Relaxed structures: CdZnTe2

In CdZnTe2, every Cd atom was replaced by Mg, Hg or Pb. Each began in the structure of CdZnTe2, and the atoms and the lattice relaxed within its symmetry.

PbZnTe2 (P-4m2), held on the lattice of CdZnTe2, relaxed in PBEsol (GPAW):
{"group": "P-4m2", "cell": {"a": 4.415, "c": 6.302}, "sites": [["Pb", "1d", 0, 0, 0.5], ["Te", "2g", 0, 0.5, 0.8064], ["Zn", "1b", 0.5, 0.5, 0]]}
